Relaxed structures: BaSnF6

One point defect at a time was put into BaSnF6: F vacancy; Ba vacancy; Cu interstitial. The perfect cell has 32 atoms. Its lattice was held, and the atoms relaxed.

BaSnF6 (Fm-3m), relaxed in r2SCAN (VASP):
{"group": "Fm-3m", "cell": {"a": 9.115}, "sites": [["Ba", "4a", 0, 0, 0], ["F", "24e", 0, 0, 0.283], ["Sn", "4b", 0, 0, 0.5]]}

BaSnF6 (Fm-3m), relaxed in AM05 (SIESTA):
{"group": "Fm-3m", "cell": {"a": 9.148}, "sites": [["Ba", "4a", 0, 0, 0], ["F", "24e", 0, 0, 0.2809], ["Sn", "4b", 0, 0, 0.5]]}

A neutral F vacancy in BaSnF6 (Fm-3m), 32-atom cell, spin-polarized, relaxed in r2SCAN (VASP):
{"group": "P4mm", "cell": {"a": 9.115, "c": 9.115}, "sites": [["Ba", "1a", 0, 0, 0.9925], ["Ba", "1b", 0.5, 0.5, 0.0373], ["Ba", "2c", 0, 0.5, 0.4942], ["F", "1a", 0, 0, 0.2751], ["F", "1a", 0, 0, 0.7101], ["F", "1b", 0.5, 0.5, 0.3097], ["F", "2c", 0, 0.5, 0.2101], ["F", "2c", 0, 0.5, 0.7779], ["F", "4e", 0, 0.2168, 0.4924], ["F", "4e", 0, 0.2832, 0.9944], ["F", "4f", 0.2189, 0.5, 0.9949], ["F", "4f", 0.2771, 0.5, 0.5137], ["Sn", "1a", 0, 0, 0.4926], ["Sn", "1b", 0.5, 0.5, 0.5317], ["Sn", "2c", 0, 0.5, 0.9937]]}

A neutral F vacancy in BaSnF6 (Fm-3m), 32-atom cell, spin-polarized, relaxed in PBEsol (Quantum ESPRESSO):
{"group": "P4mm", "cell": {"a": 9.105, "c": 9.105}, "sites": [["Ba", "1a", 0, 0, 0.9919], ["Ba", "1b", 0.5, 0.5, 0.0341], ["Ba", "2c", 0, 0.5, 0.4957], ["F", "1a", 0, 0, 0.2735], ["F", "1a", 0, 0, 0.7099], ["F", "1b", 0.5, 0.5, 0.3045], ["F", "2c", 0, 0.5, 0.2122], ["F", "2c", 0, 0.5, 0.779], ["F", "4e", 0, 0.2173, 0.4916], ["F", "4e", 0, 0.2826, 0.9956], ["F", "4f", 0.2195, 0.5, 0.9962], ["F", "4f", 0.2758, 0.5, 0.5129], ["Sn", "1a", 0, 0, 0.4917], ["Sn", "1b", 0.5, 0.5, 0.5266], ["Sn", "2c", 0, 0.5, 0.9954]]}

A neutral F vacancy in BaSnF6 (Fm-3m), 32-atom cell, spin-polarized, relaxed in AM05 (SIESTA):
{"group": "P4mm", "cell": {"a": 9.148, "c": 9.148}, "sites": [["Ba", "1a", 0, 0, 0.9845], ["Ba", "1b", 0.5, 0.5, 0.0454], ["Ba", "2c", 0, 0.5, 0.4948], ["F", "1a", 0, 0, 0.2644], ["F", "1a", 0, 0, 0.7038], ["F", "1b", 0.5, 0.5, 0.3126], ["F", "2c", 0, 0.5, 0.2129], ["F", "2c", 0, 0.5, 0.777], ["F", "4e", 0, 0.2188, 0.484], ["F", "4e", 0, 0.2811, 0.9944], ["F", "4f", 0.2215, 0.5, 0.9963], ["F", "4f", 0.2735, 0.5, 0.523], ["Sn", "1a", 0, 0, 0.4839], ["Sn", "1b", 0.5, 0.5, 0.5382], ["Sn", "2c", 0, 0.5, 0.9946]]}

A neutral Ba vacancy in BaSnF6 (Fm-3m), 32-atom cell, spin-polarized, relaxed in r2SCAN (VASP):
{"group": "Pm-3m", "cell": {"a": 9.115}, "sites": [["Ba", "3c", 0, 0.5, 0.5], ["F", "6e", 0, 0, 0.2838], ["F", "6f", 0.2829, 0.5, 0.5], ["F", "12h", 0, 0.2173, 0.5], ["Sn", "1b", 0.5, 0.5, 0.5], ["Sn", "3d", 0, 0, 0.5]]}

A neutral Ba vacancy in BaSnF6 (Fm-3m), 32-atom cell, spin-polarized, relaxed in PBEsol (Quantum ESPRESSO):
{"group": "Pm-3m", "cell": {"a": 9.105}, "sites": [["Ba", "3c", 0, 0.5, 0.5], ["F", "6e", 0, 0, 0.2839], ["F", "6f", 0.2823, 0.5, 0.5], ["F", "12h", 0, 0.2181, 0.5], ["Sn", "1b", 0.5, 0.5, 0.5], ["Sn", "3d", 0, 0, 0.5]]}

A neutral Ba vacancy in BaSnF6 (Fm-3m), 32-atom cell, spin-polarized, relaxed in AM05 (SIESTA):
{"group": "Pm-3m", "cell": {"a": 9.148}, "sites": [["Ba", "3c", 0, 0.5, 0.5], ["F", "6e", 0, 0, 0.2823], ["F", "6f", 0.2808, 0.5, 0.5], ["F", "12h", 0, 0.2197, 0.5], ["Sn", "1b", 0.5, 0.5, 0.5], ["Sn", "3d", 0, 0, 0.5]]}

A neutral Cu interstitial in BaSnF6 (Fm-3m), 32-atom cell, spin-polarized, relaxed in r2SCAN (VASP):
{"group": "P-43m", "cell": {"a": 9.115}, "sites": [["Ba", "4e", 0.25, 0.25, 0.75], ["Cu", "1b", 0.5, 0.5, 0.5], ["F", "12i", 0.0327, 0.2499, 0.2499], ["F", "12i", 0.2495, 0.2495, 0.4669], ["Sn", "4e", 0.2497, 0.2497, 0.2497]]}

A neutral Cu interstitial in BaSnF6 (Fm-3m), 32-atom cell, spin-polarized, relaxed in PBEsol (Quantum ESPRESSO):
{"group": "P-43m", "cell": {"a": 9.105}, "sites": [["Ba", "4e", 0.2494, 0.2494, 0.7506], ["Cu", "1b", 0.5, 0.5, 0.5], ["F", "12i", 0.0326, 0.2502, 0.2502], ["F", "12i", 0.25, 0.25, 0.468], ["Sn", "4e", 0.2502, 0.2502, 0.2502]]}

A neutral Cu interstitial in BaSnF6 (Fm-3m), 32-atom cell, spin-polarized, relaxed in AM05 (SIESTA):
{"group": "P-43m", "cell": {"a": 9.148}, "sites": [["Ba", "4e", 0.2463, 0.2463, 0.7537], ["Cu", "1b", 0.5, 0.5, 0.5], ["F", "12i", 0.0339, 0.2527, 0.2527], ["F", "12i", 0.2532, 0.2532, 0.4729], ["Sn", "4e", 0.2534, 0.2534, 0.2534]]}
